LiCdSBr (P3m1)

The starting structure is a calculated one from the Alexandria database (agm005208850).

Structure relaxed by r2SCAN in the program VASP. Also run on that structure: the hybrid HSE06 (VASP). Relaxed separately: PBEsol (VASP).

Computing times, on virtual CPUs of a shared Intel Xeon server
Method | k-points | One run
r2SCAN (VASP) | 9×9×5 | not given
PBEsol (VASP) | 9×9×5 | not given
TASK (GPAW) | 9×9×5 | 58 s on 2 CPUs
r2SCAN+rVV10 (VASP) | 9×9×5 | not given
HSE06 (VASP) | 5×5×3 | not given
DD-r2SCANH (VASP) | 5×5×3 | not given
One run is the wall time to compute the 4-atom cell from scratch, at fixed geometry with those k-points, plus any analysis of its bands, orbitals and charges, which differs between methods. One run of DD-r2SCANH (VASP) leaves out the run for its permittivity.

The formation energy's elemental references include the Br2 molecule and the S8 molecule. For the thermal conductivity, force constants were fitted to randomly displaced supercells, with k-meshes of their own, for the phonons' Boltzmann equation with three-phonon, four-phonon and isotope scattering. The crystal is perfect, ordered and at its 0 K volume, and conduction and scattering by electrons are left out. With r2SCAN or PBEsol, half of about 90 measured crystals came within a fifth and nine in ten within a factor of 2, not counting the softest and most anharmonic, for which no value is given. Where no program gave Born charges under r2SCAN, PBEsol's were used, which in eleven tests changed a value by up to 4%. A learned potential lacks long-range dipole forces, and is typically 10 to 25% from DFT.

Band gap (eV): r2SCAN gives 2.35, HSE06 gives 2.94, PBEsol gives 1.81
Formation energy (eV/atom): r2SCAN gives −1.284, PBEsol gives −1.096
Volume per atom (Å³): r2SCAN gives 25.52, PBEsol gives 24.93
Mean lattice thermal conductivity at 300 K (W/(m K)): r2SCAN gives 5.10, PBEsol gives 5.09

In r2SCAN the gap is direct; the valence edge is mainly S p; the conduction edge is mainly Cd s and S s. The hybrid DD-r2SCANH in the program VASP disagrees on the band gap, giving 3.74 eV.

At 0 K, PBEsol finds no imaginary vibration at the zone centre.

Trigonal, P3m1 (No. 156), with a = 4.185 Å, c = 6.730 Å
Li 1a (0, 0, 0.000)
S 1a (0, 0, 0.357)
Br 1b (1/3, 2/3, 0.872)
Cd 1b (1/3, 2/3, 0.455)